Computed properties of ZrRuSn (P-62m)

ZrRuSn was modelled from ZrRuAl (P-62m) by replacing Al by Sn.

How was it computed?
The geometry is from PBEsol (our DFT code, 420 eV cutoff) under symmetry constraints. Values from the machine-learned potential PET-OMat-S follow a separate relaxation.

Computing times, on virtual CPUs of a shared AMD EPYC server
Method | k-points | One run
PBEsol (our DFT code) | 5×5×9 | 26 s on 1 CPU
revTPSS (VASP) | 5×5×9 | not given
HSE06 (our DFT code) | 5×5×9 | 65 s on 6 CPUs
HSE12 (our DFT code) | 5×5×9 | 72 s on 6 CPUs
PET-OMat-S | n/a | under 1 s on 1 CPU
One run is the wall time to compute the 9-atom cell from scratch, at fixed geometry with those k-points, plus any analysis of its bands, orbitals and charges, which differs between methods.

The density of states is a broadened average over interpolated bands, and can be 20% or more from the value at the Fermi level itself.

What does the calculation predict?
Formation energy (eV/atom): PBEsol gives −0.580, PET-OMat-S gives −0.533
Volume per atom (Å³): PBEsol gives 18.33, PET-OMat-S gives 19.06
Bulk modulus (GPa): PBEsol gives 167, PET-OMat-S gives 147
Density of states at E_F (states/eV per atom): PBEsol gives 0.59
Shear modulus (GPa): PBEsol gives 45, PET-OMat-S gives 60

It has no band gap in PBEsol, and the states at the Fermi level are mainly Ru d and Zr d.

What is known of its stability?
At 0 K, PBEsol finds an imaginary vibration in a supercell of 144 atoms, which may only come from too few k-points, though PBEsol in the program GPAW finds no imaginary vibration at the zone centre.

Where are the atoms?
The crystal is hexagonal (P-62m). Its primitive cell in JSON:
{"lattice_angstrom": [[7.5801, 0.0, 0.0], [-3.79, 6.5646, 0.0], [0.0, 0.0, 3.3147]], "species": ["Sn", "Sn", "Sn", "Zr", "Zr", "Zr", "Ru", "Ru", "Ru"], "fractional": [[0.0, 0.2805, 0.5], [0.2805, 0.0, 0.5], [0.7195, 0.7195, 0.5], [0.0, 0.6105, 0.0], [0.6105, 0.0, 0.0], [0.3895, 0.3895, 0.0], [0.0, 0.0, 0.0], [0.6667, 0.3333, 0.5], [0.3333, 0.6667, 0.5]]}